Computed properties of La2MnZnAs2Se2 (P-4m2)

This crystal was built from La2MnZnAs2O2 (P-4m2) by replacing O by Se.

Method
VASP relaxed the cell in PBEsol, with PBE PAW potentials (Mn_pv, Zn, As, Se, La), a 520 eV cutoff, Gaussian smearing of 0.1 eV.

Computing times, on virtual CPUs of a shared Intel Xeon server
Method | k-points | One run
PBEsol (VASP) | 5×5×3 | not given
TM (VASP) | 5×5×3 | not given
HSE06 (VASP) | 6×6×4 | not given
PBEsol+DMFT (w2dynamics) | 8×8×4 | 8.3 min on 8 CPUs
One run is the wall time to compute the 16-atom cell from scratch, at fixed geometry with those k-points, plus any analysis of its bands, orbitals and charges, which differs between methods. HSE06 (VASP) takes its exact exchange from every second k-point along each axis. DMFT's k-points and times are for primitive cells, which can have fewer atoms, and one run covers its bands and all the iterations of its loop.

An atom moved by 0.8 Å as the cell relaxed, so its bonds may not be those that it was built with. A machine-learned potential finds that this structure, once disturbed, distorts and gains at least 152 meV per atom. The formation energy's elemental references include antiferromagnetic fcc Mn. The anisotropy is the energy with the spins across an axis, as a mean over such directions, less that with them along it. Here that axis is the magnetic structure's main axis of symmetry. It is the spin-orbit part alone, with no dipolar or shape energy, for a perfectly ordered crystal at 0 K, from the magnetic force theorem on a finer k-mesh than the one listed (in the first method, 11×11×7). In tests on 17 metals, PBEsol gave the measured sign for 16, but came within a factor of two for only 10. A semiconductor whose gap it closes can get the wrong sign, as MnTe did. Bulk La2MnZnAs2Se2 was computed with one antiparallel order, which can lower its symmetry. At its relaxed geometry under PBEsol, the parallel order ends about 35 meV per magnetic atom lower, so the moment, gap and stability given are not the ground state's.

Structure
The crystal is tetragonal (P-4m2). Its 16-atom cell in POSCAR format:
La2MnZnAs2Se2
1.0
-4.1456 -4.1456 0
-4.1456 4.1456 0
0 0 -9.8905
Se Mn Zn As La
4 2 2 4 4
Direct
0.5 0 0.5
0 0 0.5
0 0.5 0.5
0.5 0.5 0.5
0 0 0
0.5 0.5 0
0.5 0 0
0 0.5 0
0.75 0.25 0.1511
0.75 0.75 0.8489
0.25 0.75 0.1511
0.25 0.25 0.8489
0.75 0.25 0.7219
0.75 0.75 0.2781
0.25 0.75 0.7219
0.25 0.25 0.2781

Properties
Property | PBEsol
Formation energy (eV/atom) | −0.928
Volume per atom (Å³) | 21.25
Magnetocrystalline anisotropy (positive for an easy axis), in meV/atom | −0.041
Magnetocrystalline anisotropy per volume (positive for an easy axis), in MJ/m³ | −0.31

It has no band gap in PBEsol. It has none in HSE06 either. Dynamical mean-field theory (PBEsol+DMFT in w2dynamics; U = 6.8 eV and J = 0.76 eV on Mn d; a static U of 2 eV on As p and 3 eV on Se p; no 4f states) describes the paramagnet at 600 K. Such results depend on U and J, and some true Mott insulators stay metals. The paramagnet is a metal whose carriers scatter off the localised d electrons of Mn, so no mass enhancement is given. It has unscreened d moments of up to 4.4 μB.